Relaxed structures: La3Cu2

Films of La3Cu2 with (101) faces were cut to different thicknesses. Each has the bulk's composition, and bare surfaces. The in-plane lattice was held at the bulk's, and all atoms relaxed.

La3Cu2 (I4/mmm), relaxed in r2SCAN (VASP):
{"group": "I4/mmm", "cell": {"a": 3.669, "c": 19.949}, "sites": [["Cu", "4e", 0, 0, 0.4089], ["La", "2a", 0, 0, 0], ["La", "4e", 0, 0, 0.1779]]}

La3Cu2 (I4/mmm), relaxed in PBEsol (VASP):
{"group": "I4/mmm", "cell": {"a": 3.618, "c": 19.136}, "sites": [["Cu", "4e", 0, 0, 0.4059], ["La", "2a", 0, 0, 0], ["La", "4e", 0, 0, 0.182]]}

The (101) surface of La3Cu2 (I4/mmm), 3.6 Å film, relaxed in r2SCAN (VASP):
5
Lattice="3.6687 0 0 -1.8343 10.1575 0 0 0 15.8859" pbc="T T F"
La 1.834 5.157 6.611
Cu 1.834 1.976 7.734
La 1.834 9.456 7.943
Cu 0 6.779 8.152
La 0 3.598 9.275

The (101) surface of La3Cu2 (I4/mmm), 3.6 Å film, relaxed in PBEsol (VASP):
5
Lattice="3.6173 0 0 -1.8087 9.7344 0 0 0 15.8859" pbc="T T F"
La 1.809 4.833 6.586
Cu 1.809 1.909 7.772
La 1.809 9.062 7.943
Cu 0 6.481 8.114
La 0 3.557 9.3

The (101) surface of La3Cu2 (I4/mmm), 7.1 Å film, relaxed in r2SCAN (VASP):
10
Lattice="3.6687 0 0 -1.8343 10.1575 0 0 0 19.4408" pbc="T T F"
Cu 1.834 1.543 6.769
La 1.834 5.832 7.255
La 1.834 9.601 8.138
La 0 2.86 8.653
Cu 0 7.214 9.103
Cu 1.834 0.84 10.338
La 1.834 5.194 10.787
La 1.834 8.611 11.302
La 0 2.222 12.186
Cu 0 6.511 12.672

The (101) surface of La3Cu2 (I4/mmm), 7.1 Å film, relaxed in PBEsol (VASP):
10
Lattice="3.6173 0 0 -1.8087 9.7344 0 0 0 19.4408" pbc="T T F"
Cu 1.809 1.432 6.867
La 1.809 5.585 7.286
La 1.809 9.168 8.241
La 0 2.915 8.591
Cu 0 6.699 9.261
Cu 1.809 1.019 10.18
La 1.809 4.803 10.85
La 1.809 8.285 11.2
La 0 2.133 12.154
Cu 0 6.286 12.574

The (101) surface of La3Cu2 (I4/mmm), 10.7 Å film, relaxed in r2SCAN (VASP):
15
Lattice="3.6687 0 0 -1.8343 10.1575 0 0 0 22.9957" pbc="T T F"
Cu 1.834 1.729 6.878
La 1.834 5.727 7.5
La 1.834 9.511 7.72
La 0 2.806 8.834
Cu 0 7.536 9.14
Cu 1.834 0.487 9.852
La 1.834 5.557 10.816
La 1.834 8.755 11.498
La 0 1.796 12.18
Cu 0 6.866 13.143
Cu 0 9.974 13.855
La 1.834 4.547 14.162
La 1.834 7.999 15.276
La 0 1.626 15.495
Cu 0 5.624 16.118

The (101) surface of La3Cu2 (I4/mmm), 10.7 Å film, relaxed in PBEsol (VASP):
15
Lattice="3.6173 0 0 -1.8087 9.7344 0 0 0 22.9957" pbc="T T F"
Cu 1.809 1.735 6.889
La 1.809 5.472 7.507
La 1.809 9.096 7.656
La 0 2.684 8.87
Cu 0 7.212 9.196
Cu 1.809 0.397 9.794
La 1.809 5.174 10.915
La 1.809 8.39 11.498
La 0 1.873 12.081
Cu 0 6.65 13.202
Cu 0 9.569 13.8
La 1.809 4.362 14.126
La 1.809 7.685 15.34
La 0 1.574 15.489
Cu 0 5.312 16.107
